Relaxed structures: In3Al2NP4

In In3Al2NP4, one Al atom in 6 (next to 4 P) was replaced by Fe, Ge or Hg. All runs used one cell of 30 atoms, in which the atoms and the lattice relaxed.

In3Al2NP4 (Cm), relaxed in r2SCAN (VASP):
{"group": "Cm", "cell": {"a": 6.796, "b": 3.923, "c": 16.162, "beta": 98.1}, "sites": [["Al", "2a", 0.007, 0, 0.0204], ["Al", "2a", 0.201, 0, 0.6022], ["In", "2a", 0.1038, 0.5, 0.8124], ["In", "2a", 0.2983, 0.5, 0.3959], ["In", "2a", 0.3918, 0, 0.1745], ["N", "2a", 0.046, 0, 0.137], ["P", "2a", 0.1572, 0.5, 0.971], ["P", "2a", 0.2492, 0, 0.7488], ["P", "2a", 0.3519, 0.5, 0.555], ["P", "2a", 0.4439, 0, 0.3328]]}

In3Al2NP4 (Cm), relaxed in PBEsol (VASP):
{"group": "Cm", "cell": {"a": 6.776, "b": 3.911, "c": 16.139, "beta": 98.1}, "sites": [["Al", "2a", 0.299, 0.5, 0.398], ["Al", "2a", 0.4929, 0.5, 0.9795], ["In", "2a", 0.1083, 0.5, 0.8259], ["In", "2a", 0.2018, 0, 0.6042], ["In", "2a", 0.3962, 0, 0.1871], ["N", "2a", 0.4537, 0.5, 0.8622], ["P", "2a", 0.0563, 0.5, 0.6675], ["P", "2a", 0.1482, 0, 0.4455], ["P", "2a", 0.2509, 0.5, 0.251], ["P", "2a", 0.3428, 0, 0.0291]]}

In3Al2NP4 (Cm), relaxed in MS-B86bl (VASP):
{"group": "Cm", "cell": {"a": 6.841, "b": 3.948, "c": 16.262, "beta": 98.1}, "sites": [["Al", "2a", 0.299, 0.5, 0.3979], ["Al", "2a", 0.4929, 0.5, 0.9794], ["In", "2a", 0.1084, 0.5, 0.8259], ["In", "2a", 0.2018, 0, 0.6043], ["In", "2a", 0.3962, 0, 0.1875], ["N", "2a", 0.4539, 0.5, 0.8626], ["P", "2a", 0.0562, 0.5, 0.6671], ["P", "2a", 0.148, 0, 0.4451], ["P", "2a", 0.2507, 0.5, 0.2511], ["P", "2a", 0.3428, 0, 0.029]]}

Fe substituting for Al (next to 4 P) in In3Al2NP4 (Cm), 1 in 6, spin-polarized, relaxed in r2SCAN (VASP):
30
Lattice="-5.8767 -3.3922 0.0009 -0.0007 6.7855 0.0009 1.9628 -1.1332 -16.004" pbc="T T T"
P -3.915 -2.259 -15.536
P -1.96 1.128 -15.536
P 0.005 4.52 -15.536
In -3.913 -2.249 -13
In -1.967 1.12 -13
In 0.018 4.513 -13.001
P 0.005 -0.003 -11.985
P -1.954 3.39 -11.984
P -3.912 -0.003 -11.894
Fe -3.917 0 -9.6
Al 0.001 -0.001 -9.635
Al -1.958 3.392 -9.634
P -1.964 -1.128 -8.893
P -3.917 2.254 -8.892
P 0.007 2.265 -8.893
In -1.954 -1.134 -6.351
In 0 2.259 -6.351
In -3.916 2.263 -6.35
P -3.915 -2.26 -5.333
P -1.959 1.128 -5.333
P 0.005 4.52 -5.331
In -3.919 -2.261 -2.797
In -1.96 1.132 -2.797
In -0.002 4.524 -2.794
N -3.918 0 -2.195
N -0.001 0.003 -2.196
N -1.963 3.392 -2.195
Al -3.919 0.001 -0.329
Al -0.001 0.001 -0.33
Al -1.961 3.393 -0.329

Fe substituting for Al (next to 4 P) in In3Al2NP4 (Cm), 1 in 6, spin-polarized, relaxed in PBEsol (VASP):
30
Lattice="-5.8417 -3.3722 0.0026 -0.0004 6.7452 0.0026 1.958 -1.1305 -15.974" pbc="T T T"
P -3.884 -2.249 -15.499
P -1.942 1.115 -15.499
P 0.017 4.487 -15.496
In -3.882 -2.221 -12.977
In -1.965 1.1 -12.977
In 0.041 4.473 -12.973
P 0.013 -0.007 -11.959
P -1.935 3.365 -11.956
P -3.879 -0.009 -11.8
Fe -3.89 -0.002 -9.563
Al 0.003 0 -9.602
Al -1.946 3.37 -9.6
P -1.987 -1.101 -8.883
P -3.892 2.195 -8.879
P 0.048 2.273 -8.881
In -1.941 -1.128 -6.355
In 0 2.245 -6.355
In -3.892 2.25 -6.352
P -3.891 -2.246 -5.323
P -1.948 1.12 -5.323
P 0.007 4.493 -5.32
In -3.895 -2.249 -2.795
In -1.947 1.125 -2.795
In -0.001 4.497 -2.791
N -3.892 -0.001 -2.202
N 0 0.004 -2.205
N -1.951 3.371 -2.202
Al -3.893 -0.001 -0.329
Al 0 0.001 -0.332
Al -1.948 3.372 -0.33

Fe substituting for Al (next to 4 P) in In3Al2NP4 (Cm), 1 in 6, spin-polarized, relaxed in MS-B86bl (VASP):
30
Lattice="-5.9158 -3.4148 0.0011 -0.0006 6.8306 0.0011 1.9766 -1.1412 -16.0833" pbc="T T T"
P -3.94 -2.274 -15.611
P -1.972 1.134 -15.611
P 0.008 4.549 -15.611
In -3.938 -2.263 -13.058
In -1.981 1.127 -13.058
In 0.021 4.541 -13.059
P 0.006 -0.004 -12.045
P -1.966 3.412 -12.044
P -3.938 -0.003 -11.946
Al 0 -0.001 -9.682
Al -1.971 3.416 -9.681
Fe -3.942 -0.001 -9.64
P -1.977 -1.135 -8.937
P -3.944 2.27 -8.941
P 0.007 2.28 -8.942
In -1.966 -1.142 -6.379
In -3.942 2.277 -6.386
In 0.001 2.275 -6.387
P -3.942 -2.276 -5.366
P -1.972 1.137 -5.366
P 0.007 4.549 -5.362
In -3.944 -2.275 -2.811
In -1.973 1.138 -2.811
In -0.002 4.555 -2.807
N -3.943 0 -2.209
N -0.001 0.003 -2.211
N -1.976 3.415 -2.21
Al -3.944 0 -0.329
Al -0.001 0.001 -0.33
Al -1.973 3.415 -0.329

Ge substituting for Al (next to 4 P) in In3Al2NP4 (Cm), 1 in 6, relaxed in r2SCAN (VASP):
30
Lattice="-5.8924 -3.3984 -0.0001 -0.003 6.8021 -0.0001 1.9649 -1.1344 -16.0966" pbc="T T T"
P -3.931 -2.258 -15.627
P -1.973 1.133 -15.627
P -0.001 4.534 -15.627
In -3.927 -2.284 -13.108
In -1.949 1.143 -13.108
In -0.017 4.543 -13.108
P -3.929 0.002 -12.067
P 0.001 0 -12.061
P -1.966 3.402 -12.061
Ge -3.927 0 -9.736
Al 0.002 0 -9.74
Al -1.965 3.4 -9.74
P -1.977 -1.126 -8.927
P -3.932 2.252 -8.926
P 0.013 2.278 -8.926
In -1.973 -1.128 -6.325
In -3.928 2.253 -6.324
In 0.014 2.273 -6.323
P -3.926 -2.278 -5.353
P -1.953 1.138 -5.353
P -0.009 4.539 -5.352
In -3.93 -2.266 -2.762
In -1.966 1.136 -2.762
In -0.005 4.536 -2.762
N -3.932 0.003 -2.211
N -0.002 0.001 -2.208
N -1.968 3.403 -2.208
Al -3.93 0.002 -0.35
Al -0.003 0.004 -0.348
Al -1.971 3.402 -0.348

Ge substituting for Al (next to 4 P) in In3Al2NP4 (Cm), 1 in 6, relaxed in PBEsol (VASP):
30
Lattice="-5.875 -3.3868 -0.0003 -0.0044 6.7813 -0.0003 1.9585 -1.1307 -16.0484" pbc="T T T"
P -3.922 -2.248 -15.581
P -1.971 1.131 -15.581
P -0.003 4.521 -15.582
In -3.916 -2.275 -13.07
In -1.945 1.139 -13.07
In -0.018 4.529 -13.071
P -3.919 0.003 -12.034
P 0 0 -12.03
P -1.962 3.392 -12.03
Ge -3.917 0.002 -9.704
Al 0.001 0 -9.705
Al -1.961 3.391 -9.706
P -1.975 -1.12 -8.889
P -3.924 2.243 -8.889
P 0.014 2.274 -8.888
In -1.968 -1.123 -6.303
In -3.917 2.244 -6.303
In 0.016 2.267 -6.303
P -3.914 -2.272 -5.331
P -1.946 1.136 -5.331
P -0.012 4.526 -5.329
In -3.918 -2.259 -2.753
In -1.959 1.133 -2.753
In -0.006 4.522 -2.752
N -3.921 0.004 -2.221
N -0.002 0.001 -2.217
N -1.964 3.393 -2.217
Al -3.918 0.003 -0.353
Al -0.003 0.005 -0.35
Al -1.967 3.392 -0.35

Ge substituting for Al (next to 4 P) in In3Al2NP4 (Cm), 1 in 6, relaxed in MS-B86bl (VASP):
30
Lattice="-5.9285 -3.419 -0.0005 -0.0033 6.8437 -0.0005 1.9751 -1.1403 -16.1863" pbc="T T T"
P -3.958 -2.27 -15.713
P -1.988 1.142 -15.713
P -0.004 4.563 -15.715
In -3.946 -2.301 -13.182
In -1.955 1.147 -13.182
In -0.017 4.571 -13.184
P -3.952 0.001 -12.141
P 0.005 -0.002 -12.132
P -1.974 3.42 -12.133
Ge -3.957 0.004 -9.804
Al -0.001 0.001 -9.796
Al -1.98 3.423 -9.797
P -1.998 -1.127 -8.985
P -3.96 2.263 -8.981
P 0.013 2.296 -8.981
In -1.989 -1.133 -6.367
In -3.953 2.267 -6.362
In 0.014 2.289 -6.362
P -3.951 -2.291 -5.383
P -1.966 1.146 -5.383
P -0.013 4.569 -5.382
In -3.954 -2.279 -2.763
In -1.979 1.143 -2.763
In -0.006 4.565 -2.764
N -3.957 0.004 -2.222
N -0.003 0.002 -2.218
N -1.981 3.424 -2.219
Al -3.955 0.003 -0.349
Al -0.003 0.004 -0.346
Al -1.984 3.423 -0.347

Hg substituting for Al (next to 4 P) in In3Al2NP4 (Cm), 1 in 6, relaxed in r2SCAN (VASP):
30
Lattice="-5.8901 -3.4032 0.0022 0.0022 6.8026 0.0022 1.9718 -1.1384 -16.1556" pbc="T T T"
P -3.918 -2.285 -15.715
P -1.944 1.134 -15.715
P 0.004 4.534 -15.712
In -3.917 -2.284 -13.171
In -1.945 1.132 -13.171
In 0.005 4.533 -13.167
P -3.911 -0.01 -12.203
P 0.013 -0.007 -12.091
P -1.949 3.393 -12.089
Hg -3.926 -0.001 -9.681
Al 0.002 -0.001 -9.707
Al -1.96 3.4 -9.704
P -1.843 -1.204 -8.901
P -0.113 2.197 -8.901
P -3.921 2.4 -8.899
In -1.938 -1.149 -6.395
In -3.922 2.296 -6.392
In -0.023 2.25 -6.395
P 0.026 4.521 -5.351
P -3.923 -2.246 -5.344
P -1.981 1.119 -5.344
In -3.927 -2.263 -2.808
In -1.968 1.13 -2.808
In 0.006 4.532 -2.817
N -3.93 0.001 -2.204
N 0 -0.006 -2.217
N -1.957 3.403 -2.214
Al -3.929 0.001 -0.339
Al 0 -0.004 -0.349
Al -1.958 3.403 -0.347

Hg substituting for Al (next to 4 P) in In3Al2NP4 (Cm), 1 in 6, relaxed in PBEsol (VASP):
30
Lattice="-5.8666 -3.3883 0.0028 0.0011 6.7748 0.0028 1.9666 -1.1354 -16.1447" pbc="T T T"
P -3.901 -2.277 -15.698
P -1.935 1.129 -15.698
P 0.006 4.513 -15.696
In -3.9 -2.273 -13.169
In -1.938 1.126 -13.169
In 0.009 4.512 -13.166
P -3.894 -0.01 -12.177
P 0.013 -0.008 -12.084
P -1.941 3.38 -12.082
Hg -3.91 -0.001 -9.679
Al 0.003 -0.002 -9.701
Al -1.952 3.385 -9.698
P -1.85 -1.191 -8.89
P -0.097 2.196 -8.888
P -3.906 2.373 -8.886
In -1.927 -1.146 -6.39
In -0.024 2.239 -6.389
In -3.906 2.289 -6.386
P -3.907 -2.234 -5.334
P -1.975 1.112 -5.334
P 0.028 4.501 -5.341
In -3.91 -2.254 -2.798
In -1.959 1.125 -2.798
In 0.006 4.513 -2.807
N -3.914 0.001 -2.215
N 0.001 -0.005 -2.23
N -1.95 3.389 -2.227
Al 0 -0.005 -0.355
Al -1.95 3.389 -0.352
Al -3.914 0.001 -0.342

Hg substituting for Al (next to 4 P) in In3Al2NP4 (Cm), 1 in 6, relaxed in MS-B86bl (VASP):
30
Lattice="-5.9275 -3.4241 0.0027 0.0016 6.8454 0.0027 1.9864 -1.1468 -16.2398" pbc="T T T"
P -3.942 -2.299 -15.798
P -1.957 1.14 -15.798
P 0.005 4.561 -15.795
In -3.939 -2.291 -13.242
In -1.962 1.134 -13.242
In 0.01 4.559 -13.237
P -3.935 -0.01 -12.247
P 0.015 -0.007 -12.159
P -1.962 3.413 -12.157
Al 0.003 -0.002 -9.757
Al -1.972 3.42 -9.754
Hg -3.95 -0.002 -9.712
P -1.859 -1.209 -8.95
P -0.106 2.214 -8.949
P -3.945 2.407 -8.946
In -1.945 -1.159 -6.426
In -3.943 2.311 -6.422
In -0.022 2.26 -6.424
P -3.945 -2.259 -5.373
P -1.992 1.123 -5.373
P 0.03 4.547 -5.383
In -3.951 -2.275 -2.819
In -1.982 1.136 -2.819
In 0.003 4.563 -2.83
N -3.956 0.002 -2.219
N -0.001 -0.005 -2.233
N -1.971 3.425 -2.23
Al -0.001 -0.004 -0.353
Al -3.955 0.002 -0.341
Al -1.972 3.425 -0.35
